Relaxed structures: Rh3Zn2Sb

A uniaxial stress strained Rh3Zn2Sb along [11-20]. Positive strain is tensile. Indices refer to the conventional cell of the ordered crystal (P-3m1). The atoms and the rest of the lattice relaxed, so that the only stress is the imposed one.

Rh3Zn2Sb (P-3m1), relaxed in PBEsol (GPAW):
{"group": "P-3m1", "cell": {"a": 4.335, "c": 5.316}, "sites": [["Rh", "1a", 0, 0, 0], ["Rh", "2d", "1/3", "2/3", 0.34], ["Sb", "1b", 0, 0, 0.5], ["Zn", "2d", "1/3", "2/3", 0.8571]]}

Rh3Zn2Sb (P-3m1), relaxed in LDA (VASP):
{"group": "P-3m1", "cell": {"a": 4.298, "c": 5.273}, "sites": [["Rh", "1a", 0, 0, 0], ["Rh", "2d", "1/3", "2/3", 0.3391], ["Sb", "1b", 0, 0, 0.5], ["Zn", "2d", "1/3", "2/3", 0.8571]]}

Rh3Zn2Sb (P-3m1), -0.8% uniaxial strain along [11-20], relaxed in r2SCAN (VASP):
{"group": "C2/m", "cell": {"a": 7.613, "b": 4.313, "c": 5.327, "beta": 92.12}, "sites": [["Rh", "2a", 0, 0, 0], ["Rh", "4i", 0.1659, 0.5, 0.3426], ["Sb", "2c", 0, 0, 0.5], ["Zn", "4i", 0.1673, 0.5, 0.8593]]}

Rh3Zn2Sb (P-3m1), -0.8% uniaxial strain along [11-20], relaxed in PBEsol (GPAW):
{"group": "C2/m", "cell": {"a": 7.599, "b": 4.301, "c": 5.312, "beta": 92.22}, "sites": [["Rh", "2a", 0, 0, 0], ["Rh", "4i", 0.1658, 0.5, 0.3412], ["Sb", "2c", 0, 0, 0.5], ["Zn", "4i", 0.1678, 0.5, 0.858]]}

Rh3Zn2Sb (P-3m1), -0.8% uniaxial strain along [11-20], relaxed in LDA (SIESTA):
{"group": "C2/m", "cell": {"a": 7.499, "b": 4.267, "c": 5.298, "beta": 91.02}, "sites": [["Rh", "2a", 0, 0, 0], ["Rh", "4i", 0.1667, 0.5, 0.3371], ["Sb", "2c", 0, 0, 0.5], ["Zn", "4i", 0.1673, 0.5, 0.8599]]}

Rh3Zn2Sb (P-3m1), -1.6% uniaxial strain along [11-20], relaxed in r2SCAN (VASP):
{"group": "C2/m", "cell": {"a": 7.661, "b": 4.278, "c": 5.335, "beta": 93.0}, "sites": [["Rh", "2a", 0, 0, 0], ["Rh", "4i", 0.1656, 0.5, 0.3426], ["Sb", "2c", 0, 0, 0.5], ["Zn", "4i", 0.1681, 0.5, 0.8596]]}

Rh3Zn2Sb (P-3m1), -1.6% uniaxial strain along [11-20], relaxed in PBEsol (GPAW):
{"group": "C2/m", "cell": {"a": 7.65, "b": 4.266, "c": 5.319, "beta": 93.2}, "sites": [["Rh", "2a", 0, 0, 0], ["Rh", "4i", 0.1654, 0.5, 0.3414], ["Sb", "2c", 0, 0, 0.5], ["Zn", "4i", 0.1686, 0.5, 0.8586]]}

Rh3Zn2Sb (P-3m1), -1.6% uniaxial strain along [11-20], relaxed in LDA (SIESTA):
{"group": "C2/m", "cell": {"a": 7.566, "b": 4.232, "c": 5.3, "beta": 92.43}, "sites": [["Rh", "2a", 0, 0, 0], ["Rh", "4i", 0.1663, 0.5, 0.3378], ["Sb", "2c", 0, 0, 0.5], ["Zn", "4i", 0.1682, 0.5, 0.8606]]}

Rh3Zn2Sb (P-3m1), -2.4% uniaxial strain along [11-20], relaxed in r2SCAN (VASP):
{"group": "C2/m", "cell": {"a": 7.703, "b": 4.243, "c": 5.345, "beta": 93.62}, "sites": [["Rh", "2a", 0, 0, 0], ["Rh", "4i", 0.1655, 0.5, 0.3424], ["Sb", "2c", 0, 0, 0.5], ["Zn", "4i", 0.169, 0.5, 0.8598]]}

Rh3Zn2Sb (P-3m1), -2.4% uniaxial strain along [11-20], relaxed in PBEsol (GPAW):
{"group": "C2/m", "cell": {"a": 7.693, "b": 4.231, "c": 5.328, "beta": 93.89}, "sites": [["Rh", "2a", 0, 0, 0], ["Rh", "4i", 0.1653, 0.5, 0.3414], ["Sb", "2c", 0, 0, 0.5], ["Zn", "4i", 0.1692, 0.5, 0.859]]}

Rh3Zn2Sb (P-3m1), -2.4% uniaxial strain along [11-20], relaxed in LDA (VASP):
{"group": "C2/m", "cell": {"a": 7.633, "b": 4.195, "c": 5.285, "beta": 94.12}, "sites": [["Rh", "2a", 0, 0, 0], ["Rh", "4i", 0.1651, 0.5, 0.3409], ["Sb", "2c", 0, 0, 0.5], ["Zn", "4i", 0.1695, 0.5, 0.8591]]}

Rh3Zn2Sb (P-3m1), -2.4% uniaxial strain along [11-20], other dimensions held, relaxed in r2SCAN (VASP):
{"group": "C2/m", "cell": {"a": 7.53, "b": 4.243, "c": 5.33, "beta": 90.0}, "sites": [["Rh", "2a", 0, 0, 0], ["Rh", "4i", 0.1675, 0.5, 0.6602], ["Sb", "2c", 0, 0, 0.5], ["Zn", "4i", 0.1676, 0.5, 0.1421]]}

Rh3Zn2Sb (P-3m1), -2.4% uniaxial strain along [11-20], other dimensions held, relaxed in PBEsol (GPAW):
{"group": "C2/m", "cell": {"a": 7.509, "b": 4.231, "c": 5.316, "beta": 90.0}, "sites": [["Rh", "2a", 0, 0, 0], ["Rh", "4i", 0.1676, 0.5, 0.6619], ["Sb", "2c", 0, 0, 0.5], ["Zn", "4i", 0.1675, 0.5, 0.1437]]}

Rh3Zn2Sb (P-3m1), -2.4% uniaxial strain along [11-20], other dimensions held, relaxed in LDA (SIESTA):
{"group": "C2/m", "cell": {"a": 7.45, "b": 4.198, "c": 5.293, "beta": 90.0}, "sites": [["Rh", "2a", 0, 0, 0], ["Rh", "4i", 0.1681, 0.5, 0.6652], ["Sb", "2c", 0, 0, 0.5], ["Zn", "4i", 0.1673, 0.5, 0.1414]]}
